Relaxed structures: YSc2Ga3N6

Hydrostatic pressure was applied to YSc2Ga3N6. The atoms and the lattice relaxed at each pressure.

YSc2Ga3N6 (P3m1), at 3 GPa, relaxed in PBEsol (VASP):
{"group": "P3m1", "cell": {"a": 3.137, "c": 15.013}, "sites": [["Ga", "1a", 0, 0, 0.1669], ["Ga", "1b", "1/3", "2/3", 0.0072], ["Ga", "1b", "1/3", "2/3", 0.4908], ["N", "1a", 0, 0, 0.412], ["N", "1a", 0, 0, 0.9292], ["N", "1b", "1/3", "2/3", 0.2439], ["N", "1b", "1/3", "2/3", 0.7594], ["N", "1c", "2/3", "1/3", 0.0864], ["N", "1c", "2/3", "1/3", 0.5672], ["Sc", "1c", "2/3", "1/3", 0.3286], ["Sc", "1c", "2/3", "1/3", 0.846], ["Y", "1a", 0, 0, 0.6624]]}

YSc2Ga3N6 (P3m1), at 6 GPa, relaxed in PBEsol (VASP):
{"group": "P3m1", "cell": {"a": 3.123, "c": 14.946}, "sites": [["Ga", "1a", 0, 0, 0.1668], ["Ga", "1b", "1/3", "2/3", 0.0073], ["Ga", "1b", "1/3", "2/3", 0.4906], ["N", "1a", 0, 0, 0.4119], ["N", "1a", 0, 0, 0.9294], ["N", "1b", "1/3", "2/3", 0.2438], ["N", "1b", "1/3", "2/3", 0.7596], ["N", "1c", "2/3", "1/3", 0.0865], ["N", "1c", "2/3", "1/3", 0.567], ["Sc", "1c", "2/3", "1/3", 0.3285], ["Sc", "1c", "2/3", "1/3", 0.8462], ["Y", "1a", 0, 0, 0.6624]]}

YSc2Ga3N6 (P3m1), at 9 GPa, relaxed in PBEsol (VASP):
{"group": "P3m1", "cell": {"a": 3.11, "c": 14.882}, "sites": [["Ga", "1a", 0, 0, 0.1668], ["Ga", "1b", "1/3", "2/3", 0.0073], ["Ga", "1b", "1/3", "2/3", 0.4905], ["N", "1a", 0, 0, 0.4119], ["N", "1a", 0, 0, 0.9297], ["N", "1b", "1/3", "2/3", 0.2437], ["N", "1b", "1/3", "2/3", 0.7597], ["N", "1c", "2/3", "1/3", 0.0865], ["N", "1c", "2/3", "1/3", 0.5668], ["Sc", "1c", "2/3", "1/3", 0.3284], ["Sc", "1c", "2/3", "1/3", 0.8463], ["Y", "1a", 0, 0, 0.6623]]}
